Relaxed structures: ZrTiN2

Films of ZrTiN2 with (11-20) faces were cut to different thicknesses. Each has the bulk's composition, and bare surfaces. The in-plane lattice was held at the bulk's, and all atoms relaxed.

ZrTiN2 (P-6m2), relaxed in r2SCAN (VASP):
{"group": "P-6m2", "cell": {"a": 3.069, "c": 5.305}, "sites": [["N", "2i", "2/3", "1/3", 0.2623], ["Ti", "1b", 0, 0, 0.5], ["Zr", "1c", "1/3", "2/3", 0]]}

The (11-20) surface of ZrTiN2 (P-6m2), 4.6 Å film, relaxed in r2SCAN (VASP):
12
Lattice="5.3047 0 0 0 5.3159 0 0 0 16.0481" pbc="T T F"
Zr 3.979 4.165 6.506
N 0.046 2.649 6.594
N 2.607 2.649 6.594
Ti 1.326 1.211 6.697
Zr 3.979 1.696 8.024
Ti 1.326 3.593 8.024
N 0.042 5.288 8.024
N 2.611 5.288 8.024
Ti 1.326 1.211 9.351
N 0.046 2.649 9.454
N 2.607 2.649 9.454
Zr 3.979 4.165 9.542

The (11-20) surface of ZrTiN2 (P-6m2), 6.1 Å film, relaxed in r2SCAN (VASP):
16
Lattice="5.3047 0 0 0 5.3159 0 0 0 17.5721" pbc="T T F"
Zr 3.979 4.145 6.426
N 0.043 2.655 6.662
N 2.61 2.655 6.662
Ti 1.326 1.167 6.77
N 0.037 5.306 7.867
N 2.615 5.306 7.867
Ti 1.326 3.617 7.989
Zr 3.979 1.728 8.062
Zr 3.979 4.386 9.51
Ti 1.326 0.959 9.583
N 0.037 2.648 9.706
N 2.615 2.648 9.706
Ti 1.326 3.825 10.802
N 0.043 5.313 10.91
N 2.61 5.313 10.91
Zr 3.979 1.487 11.146

The (11-20) surface of ZrTiN2 (P-6m2), 7.6 Å film, relaxed in r2SCAN (VASP):
20
Lattice="5.3047 0 0 0 5.3159 0 0 0 19.0961" pbc="T T F"
Zr 3.979 4.161 6.431
N 0.045 2.654 6.617
N 2.608 2.654 6.617
Ti 1.326 1.163 6.746
N 0.04 5.305 7.921
N 2.613 5.305 7.921
Zr 3.979 1.747 8.001
Ti 1.326 3.562 8.023
Ti 1.326 0.942 9.548
N 0.062 2.67 9.548
N 2.59 2.67 9.548
Zr 3.979 4.411 9.548
Zr 3.979 1.747 11.095
Ti 1.326 3.562 11.073
N 0.04 5.305 11.175
N 2.613 5.305 11.175
Ti 1.326 1.163 12.35
N 0.045 2.654 12.48
N 2.608 2.654 12.48
Zr 3.979 4.161 12.665

The (11-20) surface of ZrTiN2 (P-6m2), 9.1 Å film, relaxed in r2SCAN (VASP):
24
Lattice="5.3047 0 0 0 5.3159 0 0 0 20.6202" pbc="T T F"
Zr 3.979 4.155 6.429
N 0.044 2.652 6.627
N 2.608 2.652 6.627
Ti 1.326 1.167 6.748
N 0.045 5.309 7.91
N 2.608 5.309 7.91
Zr 3.979 1.76 8.011
Ti 1.326 3.547 8.035
Zr 3.979 4.413 9.48
Ti 1.326 0.923 9.553
N 0.055 2.663 9.59
N 2.597 2.663 9.59
N 0.055 0.005 11.03
N 2.597 0.005 11.03
Zr 3.979 1.755 11.14
Ti 1.326 3.581 11.067
Ti 1.326 0.889 12.585
Zr 3.979 4.418 12.609
N 0.045 2.651 12.71
N 2.608 2.651 12.71
Ti 1.326 3.825 13.872
N 0.044 5.31 13.993
N 2.608 5.31 13.993
Zr 3.979 1.497 14.191
